Crystal record: YZnIn2 (P4/nmm)

This crystal was derived from YZnSn2 (P4/nmm) by replacing Sn by In.

How was it computed?
We optimised the atoms and lattice with plane-wave r2SCAN in VASP, keeping the symmetry. For comparison we relaxed it with PBEsol (VASP) and the machine-learned potential PET-OMAD-S.

Computing times, on virtual CPUs of a shared Intel Xeon server
Method | k-points | One run
r2SCAN (VASP) | 9×9×4 | 3.4 min on 4 CPUs
PBEsol (VASP) | 9×9×4 | 3.3 min on 1 CPU
PET-OMAD-S | n/a | under 1 s on 1 CPU
One run is the wall time to compute the 8-atom cell from scratch, at fixed geometry with those k-points, plus any analysis of its bands, orbitals and charges, which differs between methods.

The density of states is a broadened average over interpolated bands, and can be 20% or more from the value at the Fermi level itself.

Where are the atoms?
{"space_group": "P4/nmm (No. 129, origin choice 1)", "abc_angstrom": [4.451, 4.451, 9.3], "angles": [90, 90, 90], "sites": [["Zn", "2a", 0, 0, 0], ["Y", "2c", 0.5, 0, 0.2264], ["In", "2b", 0, 0, 0.5], ["In", "2c", 0, 0.5, 0.1931]]}

What is known of its stability?
At 0 K, PET-OMAD-S finds no imaginary vibration in a supercell of 32 atoms.

What does the calculation predict?
Method | Formation energy (eV/atom) | Volume per atom (Å³) | Bulk modulus (GPa) | Density of states at E_F (states/eV per atom)
r2SCAN | −0.402 | 23.03 | n/a | 0.39
PBEsol | −0.361 | 22.23 | n/a | 0.42
PET-OMAD-S | −0.365 | 22.39 | 58 | n/a

It has no band gap in r2SCAN, and the states at the Fermi level are mainly Y d and In p.